Relaxed structures: Sc2InN3

One point defect at a time was put into Sc2InN3: N vacancy (site 2 of 4); Sc-on-In antisite. The perfect cell has 24 atoms. Its lattice was held, and the atoms relaxed.

A neutral N vacancy (site 2 of 4) in Sc2InN3 (C2/m), 24-atom cell, relaxed in PBEsol (VASP):
23
Lattice="-5.56 3.2118 -0.0001 -5.56 -3.2118 -0.0001 2.7226 -1.6059 7.843" pbc="T T T"
N -4.734 -1.612 1.173
N -4.735 1.613 1.167
N -7.375 -0.003 1.267
N -1.847 0.002 1.259
Sc -6.603 -1.682 2.509
Sc -1.047 -1.531 2.501
In -9.323 0.002 2.523
In -3.944 0 2.634
N -2.835 -1.606 3.871
N -0.055 0 3.871
N -2.835 1.606 3.871
In -7.285 0 5.107
Sc -4.623 -1.681 5.241
Sc 0.933 -1.53 5.233
In -1.907 -0.002 5.218
N -3.823 -3.214 6.483
N -3.855 0.003 6.475
N -6.495 -1.613 6.575
N -0.935 -1.6 6.569
Sc -2.863 -1.612 7.807
Sc -5.644 0.007 7.777
Sc -0.097 -0.007 7.811
Sc -2.85 1.613 7.774

A neutral Sc-on-In antisite in Sc2InN3 (C2/m), 24-atom cell, relaxed in PBEsol (VASP):
24
Lattice="-5.56 3.2118 -0.0001 -5.56 -3.2118 -0.0001 2.7226 -1.6059 7.843" pbc="T T T"
N -4.706 -1.609 1.174
N -7.381 0.009 1.236
N -1.82 -0.009 1.231
N -4.714 1.61 1.199
In -3.751 -0.001 2.525
Sc -6.539 -1.601 2.567
In -9.319 0 2.559
Sc -6.534 1.601 2.563
N -2.827 -1.587 3.896
N -5.618 -0.003 3.864
N -0.127 0.003 3.912
N -2.823 1.586 3.893
In -1.906 -3.212 5.234
Sc -4.7 -1.606 5.179
Sc -1.923 -0.001 5.174
Sc -4.699 1.606 5.18
N -3.84 -3.211 6.504
N -6.522 -1.648 6.54
N -0.963 -1.563 6.541
N -3.798 0 6.457
Sc -2.866 -1.603 7.794
Sc -5.633 -0.002 7.788
Sc -0.076 0.002 7.778
Sc -2.865 1.602 7.797
